Relaxed structures from a DFT study of interstitial P in ZnSe (F-43m)

They can include metastable forms and reference structures, such as a clean host or a free molecule. Learned potentials proposed many of the starting structures, and made any amorphous part.

A periodic cell (PSe27Zn27, charge -3), relaxed in r2SCAN:
55
Lattice="-8.4998 0 8.4998 0 8.4998 8.4998 -8.4998 8.4998 0" pbc="T T T"
Zn -2.84 2.842 0.053
Zn -5.713 5.708 0.092
Zn -2.817 0.067 2.824
Zn -0.055 2.84 2.84
Zn -8.402 5.705 2.792
Zn -5.698 8.411 2.804
Se -4.25 4.259 4.25
Se -7.1 7.093 4.273
Se -9.909 9.908 4.268
Zn -5.68 0.075 5.681
Zn -8.454 2.852 5.654
Zn -5.679 5.689 5.683
Zn -0.089 5.698 5.707
Zn -2.818 8.428 5.683
Zn -8.52 8.492 5.715
Zn -11.331 11.337 5.672
Se -9.969 7.018 7.034
Se -7.095 4.259 7.096
Se -4.263 7.093 7.105
Se -12.735 9.909 7.095
Se -7.062 9.916 7.068
Se -9.904 12.722 7.098
Zn -5.664 2.84 8.448
Zn -2.791 5.7 8.417
Zn -8.505 0.056 8.495
Zn -8.496 5.727 8.504
Zn -11.286 8.495 8.484
Zn -5.715 8.486 8.526
Zn -8.5 11.289 8.501
Se -12.697 12.761 9.589
Se -9.903 4.259 9.906
Se -12.73 7.093 9.897
Se -15.574 9.93 9.928
Se -9.933 9.919 9.942
Se -4.261 9.904 9.912
Se -7.095 12.722 9.904
Se -9.897 15.606 9.904
Se -7.018 7.006 9.986
Zn -11.319 5.69 11.319
Zn -8.477 8.489 11.287
Zn -5.672 11.335 11.327
Zn -11.42 11.409 11.418
Zn -14.015 14.014 11.486
Se -9.898 7.093 12.736
Se -12.763 9.518 12.738
Se -7.092 9.91 12.738
Se -9.584 12.781 12.692
P -12.738 12.636 12.769
Se -15.912 12.76 12.805
Se -12.747 15.881 12.756
Zn -11.476 14.032 14.035
Zn -14.083 11.405 14.088
Se -9.932 9.938 15.564
Se -15.6 15.608 15.598
Se -12.806 12.773 15.929

A periodic cell (PSe27Zn27, charge -1), relaxed in r2SCAN:
55
Lattice="-8.4998 0 8.4998 0 8.4998 8.4998 -8.4998 8.4998 0" pbc="T T T"
Zn -2.794 2.792 0.004
Zn -0.298 0.395 0.293
Zn -0.003 2.79 2.794
Zn -3.024 0.041 3.024
Se -4.209 4.226 4.214
Se -7.051 7.054 4.183
Se -9.911 9.898 4.245
Zn -8.463 2.886 5.607
Zn -5.609 5.677 5.61
Zn -8.47 8.47 5.616
Zn -5.725 0.104 5.728
Zn -11.293 11.334 5.662
Se -7.039 4.265 7.039
Se -9.893 7.045 7.032
Se -7.032 9.859 7.033
Se -9.849 12.704 6.988
Se -4.18 7.054 7.054
Se -12.711 9.935 7.069
Se -8.16 15.322 8.164
Zn -8.439 11.335 8.439
Zn -5.612 2.885 8.463
Zn -8.47 5.667 8.468
Zn -11.304 8.484 8.454
Zn -5.617 8.472 8.469
Zn -11.176 14.196 8.457
Se -12.707 7.021 9.833
Se -9.884 4.228 9.887
Se -7.031 7.045 9.893
Se -9.853 9.879 9.856
Se -4.241 9.898 9.912
Se -15.498 9.977 9.915
Se -12.66 12.737 9.858
Se -6.976 12.697 9.85
Se -10.186 15.616 10.191
Zn -14.13 8.439 11.243
Zn -8.447 14.193 11.17
Zn -11.301 5.67 11.304
Zn -8.453 8.483 11.304
Zn -11.28 11.297 11.279
Zn -5.655 11.333 11.296
Zn -14.108 14.103 11.293
Se -15.493 12.572 12.614
Se -9.828 7.021 12.713
Se -12.663 9.813 12.666
Se -7.066 9.935 12.714
Se -9.856 12.739 12.656
Se -12.817 15.52 12.817
Zn -16.791 14.107 14.025
Zn -11.243 8.44 14.13
Zn -14.083 11.234 14.083
Zn -11.292 14.104 14.102
P -15.063 15.21 15.071
Se -9.915 9.982 15.497
Se -12.608 12.572 15.491
Zn -14.019 14.102 16.794

A periodic cell (PSe27Zn27, charge +1), relaxed in r2SCAN:
55
Lattice="-8.4998 0 8.4998 0 8.4998 8.4998 -8.4998 8.4998 0" pbc="T T T"
Zn -2.905 2.889 0.038
P -7.511 7.745 0.536
Zn -8.498 5.795 2.729
Zn -0.049 2.806 2.811
Zn -5.701 2.923 2.836
Zn -3.061 0.112 2.984
Se -4.227 4.283 4.244
Se -7.085 7.115 4.223
Se -9.927 9.91 4.246
Zn -5.545 0.209 5.588
Zn -8.495 2.899 5.62
Zn -2.744 2.943 5.646
Zn -11.309 5.677 5.641
Zn -5.697 5.68 5.623
Zn -2.918 8.489 5.612
Zn -8.494 8.511 5.664
Zn -5.681 11.329 5.657
Se -7.095 4.258 7.059
Se -9.904 7.081 7.061
Se -4.308 7.089 7.062
Se -7.096 9.929 7.074
Se -12.619 9.974 7.056
Se -9.88 12.839 7.125
Zn -5.623 2.848 8.359
Zn -13.974 5.59 8.548
Zn -3.024 5.573 8.47
Zn -8.495 5.69 8.483
Zn -1.051 8.414 8.482
Zn -11.265 8.514 8.498
Zn -5.702 8.52 8.5
Zn -8.484 11.356 8.496
Se -9.89 4.233 9.892
Se -12.616 7.067 9.936
Se -7.101 7.091 9.917
Se -15.421 9.872 9.869
Se -9.892 9.948 9.916
Se -4.324 9.968 9.925
Se -12.851 12.667 9.932
Se -7.082 12.801 9.88
Se -10.417 15.437 10.164
Zn -5.714 5.666 11.319
Zn -8.491 8.536 11.325
Zn -11.313 11.363 11.327
Zn -11.236 5.665 11.372
Zn -14.042 8.457 11.371
Se -12.747 9.949 12.73
Se -7.091 9.969 12.74
Se -15.611 12.713 12.731
Se -9.895 12.791 12.703
Se -9.87 7.123 12.791
Se -12.846 15.553 12.808
Zn -16.957 14.208 14.175
Se -10.097 10.045 15.466
Se -12.718 12.721 15.529
Se -15.221 15.554 15.468

A periodic cell (PSe27Zn27, charge +3), relaxed in r2SCAN:
55
Lattice="-8.4998 0 8.4998 0 8.4998 8.4998 -8.4998 8.4998 0" pbc="T T T"
Zn -5.64 5.628 0.023
P -0.94 1.795 0.97
Zn -11.231 8.51 2.802
Zn -5.68 2.832 2.866
Zn -8.431 5.591 2.853
Zn -5.608 8.401 2.938
Zn -3.008 5.842 3.045
Zn -8.4 11.401 3.249
Se -4.212 4.199 4.274
Se -7.071 7.053 4.267
Se -9.876 9.873 4.33
Zn -8.35 2.916 5.62
Zn -11.225 5.72 5.611
Zn -5.584 5.698 5.647
Zn -2.963 8.37 5.576
Zn -14.044 8.544 5.6
Zn -8.443 8.457 5.736
Zn -11.291 11.335 5.727
Zn -5.651 11.29 5.703
Zn -8.483 14.129 5.683
Se -6.99 4.285 7.051
Se -9.884 7.055 7.123
Se -4.209 7.063 7.13
Se -12.7 9.895 7.103
Se -7.043 9.899 7.099
Se -9.855 12.727 7.094
Zn -5.545 2.928 8.404
Zn -8.375 5.697 8.431
Zn -8.381 16.581 8.376
Zn -11.263 8.523 8.509
Zn -5.683 8.469 8.499
Zn -8.459 11.314 8.51
Zn -11.29 14.109 8.488
Zn -3.233 11.486 8.564
Se -15.623 9.974 9.813
Se -9.79 4.106 9.86
Se -12.733 7.092 9.893
Se -7.064 7.058 9.941
Se -9.87 9.907 9.922
Se -12.698 12.728 9.928
Se -7.033 12.717 9.91
Se -9.855 15.492 9.924
Se -4.274 9.869 9.955
Zn -8.462 8.523 11.311
Zn -11.262 11.331 11.312
Zn -14.051 14.227 11.285
Se -12.727 9.935 12.738
Se -12.645 15.607 12.711
Se -9.854 7.09 12.773
Se -7.056 9.888 12.762
Se -9.873 12.71 12.763
Se -15.426 12.837 12.803
Se -12.744 12.824 15.482
Se -15.413 15.493 15.462
Se -9.739 9.95 15.689

A periodic cell (PSe27Zn27, charge -2, atomic moments summing to 0.6 μB), relaxed in r2SCAN:
55
Lattice="-8.4998 0 8.4998 0 8.4998 8.4998 -8.4998 8.4998 0" pbc="T T T"
Zn -2.849 2.846 0.015
Zn -5.73 5.69 0.06
Zn -2.796 0.12 2.796
Zn -0.025 2.841 2.842
Zn -8.433 5.688 2.772
Zn -5.7 8.393 2.802
Se -4.251 4.241 4.25
Se -7.105 7.062 4.266
Se -9.888 9.924 4.269
Zn -5.706 0.121 5.706
Zn -8.482 2.848 5.652
Zn -5.676 5.667 5.677
Zn -0.059 5.675 5.717
Zn -2.813 8.401 5.69
Zn -8.513 8.487 5.699
Zn -11.33 11.331 5.673
Se -9.952 7.027 7.049
Se -7.09 4.242 7.094
Se -4.262 7.06 7.111
Se -12.733 9.925 7.116
Se -7.061 9.898 7.068
Se -9.906 12.717 7.1
Zn -8.507 0.05 8.494
Zn -5.66 2.841 8.483
Zn -8.495 5.697 8.506
Zn -2.785 5.677 8.451
Zn -11.301 8.489 8.489
Zn -5.704 8.477 8.522
Zn -8.5 11.281 8.501
Se -12.681 12.737 9.691
Se -9.91 4.242 9.907
Se -12.737 7.061 9.891
Se -15.571 9.918 9.932
Se -9.932 9.899 9.942
Se -4.266 9.923 9.887
Se -7.094 12.717 9.902
Se -9.905 15.61 9.904
Se -7.03 7.01 9.975
Zn -11.327 5.667 11.323
Zn -8.481 8.478 11.3
Zn -5.673 11.329 11.326
Zn -11.422 11.342 11.434
Zn -14.022 14.139 11.489
Se -9.894 7.06 12.739
Se -12.759 9.569 12.743
Se -7.112 9.924 12.734
Se -9.662 12.753 12.666
Se -15.821 12.734 12.823
P -12.722 12.776 12.781
Se -12.749 15.976 12.753
Zn -11.454 14.175 14.043
Zn -14.074 11.341 14.074
Se -9.938 9.926 15.56
Se -15.601 15.611 15.592
Se -12.833 12.752 15.832

A periodic cell (PSe27Zn27, atomic moments summing to 0.6 μB), relaxed in r2SCAN:
55
Lattice="-8.4998 0 8.4998 0 8.4998 8.4998 -8.4998 8.4998 0" pbc="T T T"
Zn -2.819 2.821 0.001
Zn -0.243 0.37 0.289
Zn -5.638 2.829 2.828
Zn -0.023 2.796 2.788
Zn -2.927 0.041 2.913
Se -4.215 4.246 4.223
Se -7.064 7.06 4.206
Se -9.91 9.903 4.237
Zn -5.602 0.145 5.642
Zn -2.799 2.845 5.644
Zn -8.464 2.86 5.637
Zn -5.63 5.672 5.627
Zn -8.48 8.488 5.627
Se -9.897 7.053 7.035
Se -7.047 9.879 7.042
Se -9.867 12.71 7.016
Se -7.053 4.256 7.052
Se -4.208 7.056 7.066
Se -12.691 9.948 7.08
Se -7.947 15.319 8.032
Zn -5.623 2.878 8.458
Zn -8.478 5.671 8.469
Zn -11.297 8.481 8.459
Zn -5.635 8.487 8.473
Zn -8.459 11.319 8.458
Zn -11.262 14.159 8.465
Se -12.727 7.038 9.844
Se -9.895 4.237 9.882
Se -7.038 7.049 9.89
Se -9.864 9.874 9.876
Se -4.246 9.911 9.9
Se -15.494 9.974 9.937
Se -12.676 12.72 9.873
Se -7.025 12.689 9.906
Se -10.074 15.595 10.072
Zn -11.303 5.67 11.303
Zn -14.133 8.447 11.286
Zn -8.454 8.473 11.306
Zn -11.287 11.288 11.289
Zn -14.116 14.118 11.278
Zn -8.48 14.155 11.279
Se -15.509 12.585 12.606
Se -9.835 7.026 12.733
Se -12.675 9.828 12.695
Se -7.071 9.927 12.72
Se -9.88 12.714 12.698
Se -12.741 15.537 12.72
Zn -16.862 14.027 14.018
Zn -11.275 8.435 14.143
Zn -14.111 11.249 14.095
Zn -11.297 14.137 14.105
P -14.963 15.199 14.905
Se -9.929 9.955 15.531
Se -12.665 12.637 15.509
Zn -14.075 14.071 16.905

A periodic cell (PSe27Zn27, charge +2, atomic moments summing to 0.6 μB), relaxed in r2SCAN:
55
Lattice="-8.4998 0 8.4998 0 8.4998 8.4998 -8.4998 8.4998 0" pbc="T T T"
Zn -2.901 2.896 0.015
P -7.393 7.75 0.62
Zn -5.675 2.911 2.824
Zn -8.487 5.677 2.836
Zn -0.106 2.883 2.888
Zn -3.039 0.1 2.951
Se -4.226 4.276 4.238
Se -7.091 7.106 4.225
Se -9.929 9.897 4.241
Zn -5.544 0.209 5.569
Zn -8.449 2.907 5.605
Zn -2.763 2.918 5.636
Zn -11.318 5.702 5.645
Zn -5.676 5.68 5.622
Zn -2.918 8.477 5.603
Zn -0.036 5.666 5.654
Zn -8.498 8.511 5.671
Zn -5.702 11.329 5.662
Se -7.087 4.27 7.054
Se -9.907 7.081 7.061
Se -4.297 7.095 7.063
Se -7.101 9.928 7.073
Se -12.63 9.959 7.052
Se -9.9 12.808 7.121
Zn -5.59 2.881 8.331
Zn -3.015 5.575 8.451
Zn -8.492 5.697 8.479
Zn -11.265 8.516 8.492
Zn -5.705 8.521 8.492
Zn -8.491 11.346 8.495
Zn -13.984 5.578 8.553
Zn -1.058 8.482 8.565
Se -15.451 9.893 9.837
Se -9.896 4.24 9.879
Se -12.636 7.075 9.932
Se -7.104 7.099 9.904
Se -9.898 9.942 9.913
Se -4.301 9.958 9.9
Se -12.84 12.686 9.932
Se -7.085 12.794 9.882
Se -10.307 15.418 10.136
Zn -5.724 5.684 11.3
Zn -8.491 8.535 11.314
Zn -11.322 11.348 11.304
Zn -11.252 5.658 11.366
Zn -14.042 8.449 11.399
Se -12.754 9.958 12.734
Se -7.083 9.965 12.719
Se -15.603 12.744 12.743
Se -9.928 12.759 12.731
Se -9.88 7.123 12.771
Se -12.839 15.558 12.783
Se -10.053 10.022 15.459
Se -12.734 12.738 15.519
Se -15.315 15.612 15.51

A periodic cell (PSe27Zn27, charge +2, atomic moments summing to 0.6 μB), relaxed in r2SCAN:
55
Lattice="-8.4998 0 8.4998 0 8.4998 8.4998 -8.4998 8.4998 0" pbc="T T T"
Zn -5.633 2.805 2.826
Zn -5.745 8.536 2.819
Se -4.298 4.28 4.223
Se -7.114 7.079 4.231
Se -9.941 9.931 4.235
Zn -2.999 2.767 5.54
Zn -8.533 8.504 5.619
Zn -5.719 5.681 5.659
Se -6.792 9.814 6.856
Se -7.156 4.278 7.04
Se -4.213 7.035 7.029
Se -12.926 9.904 7.019
Se -9.968 7.113 7.063
Se -10.003 12.663 7.181
P -9.79 10.439 7.841
Zn -7.693 11.5 8.243
Zn -11.619 8.35 8.387
Zn -5.8 2.855 8.458
Zn -8.564 5.682 8.457
Zn -5.548 8.458 8.493
Zn -2.937 5.722 8.606
Se -7.129 7.132 9.815
Se -9.942 4.258 9.881
Se -15.641 9.915 9.893
Se -4.229 9.93 9.893
Se -12.898 12.786 9.879
Se -9.945 15.604 9.897
Se -12.837 7.046 9.956
Se -10.247 9.911 9.978
Se -7.018 12.833 9.985
Zn -8.553 2.845 11.282
Zn -11.347 5.645 11.292
Zn -5.753 5.756 11.289
Zn -8.484 8.489 11.284
Zn -2.861 8.517 11.327
Zn -8.585 14.228 11.337
Zn -11.53 11.539 11.398
Se -9.946 7.082 12.695
Se -12.717 9.883 12.68
Se -7.162 9.955 12.679
Se -15.587 12.727 12.68
Se -9.968 12.79 12.729
Se -12.812 15.612 12.71
Zn -8.38 5.76 13.989
Zn -14.016 11.418 14.011
Zn -5.801 8.488 14.075
Zn -8.559 11.371 14.13
Zn -11.378 14.23 14.12
Zn -11.323 8.521 14.155
Se -9.938 9.937 15.545
Se -12.742 12.785 15.547
Se -15.647 15.567 15.577
Zn -14.157 14.2 16.946
Zn -8.557 8.537 16.968
Zn -11.341 11.36 16.956

A periodic cell (PSe27Zn27, charge +2, atomic moments summing to 0.6 μB), relaxed in r2SCAN:
55
Lattice="-8.4998 0 8.4998 0 8.4998 8.4998 -8.4998 8.4998 0" pbc="T T T"
Zn -5.633 5.614 0.026
Zn -8.515 11.287 2.823
Zn -8.474 5.72 2.87
Zn -11.341 8.508 2.935
Zn -5.827 2.949 3.046
Se -4.219 4.291 4.315
Se -7.071 7.193 4.254
Se -9.924 9.936 4.287
Zn -8.381 3.067 5.543
Zn -5.843 5.585 5.475
Zn -11.332 5.69 5.694
Zn -14.134 8.466 5.694
Zn -8.53 8.54 5.716
Zn -11.328 11.335 5.727
Zn -5.695 11.306 5.656
Zn -8.462 14.088 5.652
Se -7.032 4.308 7.12
Se -9.926 7.084 7.092
Se -12.742 9.894 7.09
Se -7.102 9.944 7.112
Se -9.908 12.763 7.105
Se -3.97 7.456 7.245
P -2.695 9.295 7.912
Zn -8.567 5.666 8.492
Zn -16.777 8.336 8.526
Zn -11.326 8.505 8.512
Zn -14.108 11.33 8.487
Zn -8.508 11.368 8.542
Zn -11.218 14.176 8.576
Zn -5.832 8.608 8.651
Zn -3.304 11.472 8.816
Se -9.945 4.102 9.825
Se -12.735 7.049 9.899
Se -7.109 7.013 9.917
Se -15.567 9.925 9.87
Se -9.904 9.906 9.922
Se -12.73 12.792 9.878
Se -7.097 12.779 9.967
Se -9.866 15.646 9.974
Se -4.504 9.912 10.248
Zn -11.343 5.567 11.213
Zn -14.133 8.517 11.256
Zn -8.495 8.482 11.296
Zn -11.303 11.38 11.268
Zn -14.161 14.146 11.337
Se -9.843 6.873 12.579
Se -12.754 9.964 12.662
Se -15.576 12.686 12.706
Se -9.938 12.803 12.731
Se -7.122 9.868 12.818
Se -12.76 15.541 12.763
Zn -11.25 8.434 13.651
Se -9.434 9.51 15.054
Se -12.771 12.711 15.549
Se -15.493 15.44 15.552

A periodic cell (PSe27Zn27, charge +1), relaxed in r2SCAN:
55
Lattice="-8.4998 0 8.4998 0 8.4998 8.4998 -8.4998 8.4998 0" pbc="T T T"
Zn -2.716 2.818 0.162
Zn -5.752 5.831 0.208
Zn -5.855 8.435 2.682
Zn -8.512 11.201 2.743
Zn -5.664 2.853 2.851
Se -4.233 4.264 4.24
Se -7.117 7.083 4.232
Se -9.907 9.898 4.237
Zn -2.826 2.839 5.633
Zn -5.67 5.681 5.628
Zn -8.487 8.523 5.642
Zn -11.361 5.662 5.7
Zn -5.486 11.442 6.63
Se -7.098 4.267 7.033
Se -4.271 7.134 7.016
Se -12.722 9.899 7.041
Se -9.879 12.732 7.037
Se -9.888 7.102 7.056
Se -7.109 9.883 7.204
Zn -5.652 2.851 8.388
Zn -2.801 5.724 8.368
Zn -8.479 5.694 8.466
Zn -11.312 8.515 8.468
Zn -8.502 11.382 8.538
Zn -5.621 8.488 8.555
Se -12.713 12.783 9.737
Se -15.616 9.903 9.76
Se -7.073 7.091 9.894
Se -9.853 9.89 9.868
Se -9.933 15.581 9.876
Se -9.81 4.285 9.982
Se -12.695 7.159 9.99
Se -4.229 9.914 9.964
Se -7.112 12.772 9.976
Zn -11.249 11.408 11.116
Zn -5.588 5.702 11.19
Zn -8.463 8.509 11.33
Zn -11.329 16.964 11.345
Zn -11.303 5.674 11.35
Zn -8.575 14.178 11.352
Se -12.726 9.812 12.381
Se -15.572 12.707 12.559
Se -7.077 9.918 12.749
Se -9.971 12.728 12.742
Se -12.757 15.549 12.747
Se -9.87 7.084 12.759
P -13.411 11.92 13.027
Zn -11.356 8.538 14.116
Zn -5.653 8.507 14.137
Zn -8.504 11.354 14.125
Zn -16.962 14.168 14.201
Se -9.978 9.965 15.531
Se -15.561 15.584 15.578
Se -12.542 13.044 16.077
Zn -8.58 8.493 16.898

A periodic cell (PSe64Zn64, charge -1), relaxed in r2SCAN:
129
Lattice="-11.333 0 11.333 0 11.333 11.333 -11.333 11.333 0" pbc="T T T"
Zn -2.886 2.885 0.04
Zn -5.61 5.587 0.021
Zn -0.355 0.434 0.351
Zn -8.522 11.302 2.781
Zn -5.71 2.852 2.868
Zn -0.04 2.884 2.885
Zn -2.852 5.689 2.853
Zn -3.063 0.103 3.062
Se -7.087 7.085 4.237
Se -9.932 9.917 4.22
Se -4.266 4.261 4.267
Se -12.784 12.788 4.302
Zn -8.503 8.516 5.638
Zn -11.345 11.323 5.65
Zn -8.482 14.114 5.637
Zn -11.354 16.92 5.611
Zn -5.733 0.009 5.732
Zn -8.523 2.859 5.685
Zn -2.868 2.852 5.711
Zn -5.673 5.699 5.673
Se -7.089 4.274 7.09
Se -9.919 7.099 7.067
Se -4.237 7.085 7.089
Se -12.762 9.911 7.074
Se -7.072 9.911 7.072
Se -9.914 12.725 7.07
Se -15.612 12.755 7.113
Se -12.758 15.566 7.093
Zn -8.541 0.048 8.542
Zn -11.332 2.888 8.496
Zn -5.686 2.859 8.522
Zn -8.498 5.707 8.497
Zn -11.338 8.504 8.491
Zn -5.639 8.516 8.502
Zn -14.181 11.326 8.501
Zn -8.493 11.322 8.492
Zn -2.782 11.303 8.521
Zn -5.638 14.114 8.48
Zn -11.324 14.153 8.494
Zn -14.156 16.992 8.52
Se -9.917 4.29 9.917
Se -12.756 7.084 9.912
Se -7.069 7.1 9.919
Se -15.602 9.903 9.905
Se -9.915 9.908 9.914
Se -4.221 9.918 9.931
Se -12.749 12.737 9.911
Se -7.071 12.726 9.913
Se -18.429 12.784 9.933
Se -15.584 15.58 9.924
Se -9.902 15.558 9.901
Se -12.725 18.393 9.858
Se -11.016 21.031 11.018
Zn -8.498 2.887 11.332
Zn -11.344 5.685 11.342
Zn -14.178 8.503 11.326
Zn -8.493 8.505 11.338
Zn -17.022 11.329 11.325
Zn -11.332 11.329 11.332
Zn -5.652 11.324 11.344
Zn -14.157 14.168 11.332
Zn -8.495 14.154 11.323
Zn -16.973 17.023 11.341
Zn -11.31 17.023 11.309
Zn -14.043 19.891 11.331
Se -15.585 7.08 12.748
Se -18.436 9.885 12.702
Se -12.746 9.905 12.746
Se -15.577 12.735 12.735
Se -9.911 12.737 12.749
Se -18.392 15.599 12.748
Se -12.732 15.582 12.732
Se -15.544 18.429 12.723
Se -9.854 18.389 12.723
Se -12.769 4.277 12.769
Se -9.912 7.084 12.755
Se -7.076 9.911 12.762
Se -4.302 12.788 12.784
Se -21.235 12.883 12.83
Se -7.092 15.565 12.758
Se -13.062 21.334 13.061
Zn -11.328 19.891 14.035
Zn -17.016 8.513 14.145
Zn -14.151 17.006 14.149
Zn -11.327 8.503 14.178
Zn -14.162 11.332 14.162
Zn -8.502 11.326 14.181
Zn -16.989 14.156 14.153
Zn -11.333 14.168 14.156
Zn -19.824 16.995 14.164
Zn -8.517 16.991 14.157
Zn -16.979 19.808 14.152
Se -18.405 12.708 15.54
Se -12.723 18.431 15.539
Se -12.748 7.08 15.587
Se -15.57 9.898 15.572
Se -9.906 9.904 15.602
Se -12.734 12.736 15.577
Se -7.113 12.756 15.612
Se -21.222 15.555 15.573
Se -15.56 15.564 15.559
Se -9.924 15.58 15.584
Se -18.391 18.389 15.565
Se -15.695 21.225 15.694
Zn -14.145 8.512 17.017
Zn -16.983 11.328 16.982
Zn -11.325 11.329 17.022
Zn -14.154 14.157 16.987
Zn -16.984 16.966 16.983
Zn -11.343 17.024 16.969
Zn -19.808 19.797 17.002
Zn -14.152 19.808 16.974
Se -21.194 18.237 18.278
Se -12.701 9.885 18.438
Se -15.541 12.708 18.404
Se -9.932 12.783 18.429
Se -18.376 15.504 18.376
Se -12.748 15.599 18.391
Se -15.564 18.389 18.388
Se -18.423 21.226 18.422
Zn -22.494 19.748 19.707
Zn -19.791 16.93 19.79
Zn -14.165 16.995 19.822
Zn -17.002 19.797 19.805
P -20.766 20.848 20.77
Se -12.832 12.885 21.233
Se -15.573 15.555 21.221
Se -18.275 18.235 21.192
Zn -19.703 19.745 22.494

A periodic cell (PSe64Zn64, charge +1), relaxed in r2SCAN:
129
Lattice="-11.333 0 11.333 0 11.333 11.333 -11.333 11.333 0" pbc="T T T"
Zn -5.659 5.657 0.03
P -10.3 10.644 0.573
Zn -0.065 2.791 2.807
Zn -8.526 5.701 2.841
Zn -11.343 8.584 2.757
Zn -5.724 2.878 2.866
Zn -2.812 5.656 2.853
Se -7.082 7.095 4.248
Se -9.922 9.937 4.223
Se -12.772 12.722 4.236
Se -4.25 4.258 4.256
Zn -8.529 8.498 5.646
Zn -5.72 0.026 5.711
Zn -8.517 2.882 5.66
Zn -2.82 2.856 5.662
Zn -5.663 5.69 5.663
Zn -2.802 8.49 5.686
Zn -11.336 11.324 5.666
Zn -5.667 11.297 5.668
Zn -8.519 14.15 5.66
Zn -11.328 16.984 5.668
Se -7.078 4.268 7.076
Se -9.94 7.086 7.063
Se -4.245 7.093 7.087
Se -12.754 9.91 7.069
Se -7.116 9.907 7.066
Se -9.937 12.746 7.076
Se -15.564 12.759 7.066
Se -12.748 15.595 7.091
Zn -8.365 0.15 8.398
Zn -2.96 11.314 8.427
Zn -11.326 2.855 8.485
Zn -5.601 2.889 8.46
Zn -8.518 5.679 8.465
Zn -2.807 5.71 8.502
Zn -16.973 8.496 8.494
Zn -11.34 8.5 8.492
Zn -5.716 8.482 8.472
Zn -0.013 8.536 8.527
Zn -14.158 11.336 8.488
Zn -8.521 11.331 8.492
Zn -11.341 14.168 8.5
Zn -5.713 14.168 8.494
Zn -8.511 16.991 8.502
Se -9.928 4.253 9.898
Se -12.749 7.071 9.91
Se -7.115 7.07 9.905
Se -15.562 9.908 9.905
Se -9.931 9.911 9.912
Se -4.324 9.907 9.896
Se -18.312 12.779 9.89
Se -12.753 12.75 9.913
Se -7.115 12.751 9.914
Se -15.553 15.614 9.91
Se -9.933 15.591 9.916
Se -12.749 18.468 9.953
Zn -8.402 2.897 11.204
Zn -5.72 5.626 11.305
Zn -11.344 5.665 11.329
Zn -3.041 8.378 11.297
Zn -14.156 8.492 11.331
Zn -8.523 8.492 11.327
Zn -16.943 11.325 11.337
Zn -11.34 11.333 11.331
Zn -5.715 11.334 11.337
Zn -14.153 14.182 11.328
Zn -8.52 14.177 11.337
Zn -11.332 17.007 11.338
Zn -19.648 8.387 11.395
Zn -1.036 11.267 11.363
Zn -2.963 14.237 11.364
Se -12.761 4.223 12.731
Se -9.938 7.07 12.746
Se -12.752 9.912 12.749
Se -21.012 12.753 12.731
Se -15.559 12.759 12.749
Se -9.921 18.445 12.728
Se -15.546 7.057 12.756
Se -18.303 9.886 12.777
Se -7.117 9.909 12.754
Se -9.931 12.754 12.752
Se -4.335 12.781 12.769
Se -18.436 15.563 12.755
Se -12.751 15.602 12.751
Se -7.12 15.608 12.761
Se -15.696 18.332 12.774
Se -13.239 21.071 12.972
Zn -8.541 5.645 14.158
Zn -16.92 8.466 14.206
Zn -11.343 8.498 14.165
Zn -5.729 8.481 14.177
Zn -19.681 11.281 14.249
Zn -14.153 11.338 14.169
Zn -8.522 11.341 14.173
Zn -16.978 14.169 14.16
Zn -11.337 14.183 14.164
Zn -14.166 17.015 14.173
Zn -3.064 11.399 14.315
Se -21.285 15.523 15.547
Se -12.732 7.073 15.596
Se -15.54 9.91 15.608
Se -9.936 9.915 15.591
Se -18.366 12.766 15.618
Se -12.746 12.758 15.587
Se -7.119 12.764 15.603
Se -15.582 15.589 15.582
Se -9.938 15.612 15.581
Se -18.473 18.385 15.593
Se -12.741 18.446 15.552
Se -15.7 21.218 15.665
Zn -8.535 8.494 17.003
Zn -11.341 11.34 16.998
Zn -14.173 14.169 16.991
Zn -17.016 16.993 16.995
Zn -11.373 17.023 16.984
Zn -14.166 19.825 16.987
Se -12.748 9.939 18.449
Se -15.637 12.768 18.381
Se -9.928 12.774 18.412
Se -18.452 15.581 18.4
Se -12.76 15.58 18.414
Se -15.581 18.401 18.401
Se -18.43 21.225 18.424
Se -21.274 18.429 18.452
Zn -14.172 17.001 19.83
Se -12.98 12.866 21.142
Se -15.634 15.606 21.226
Se -18.357 18.36 21.221
Se -20.919 21.214 21.164
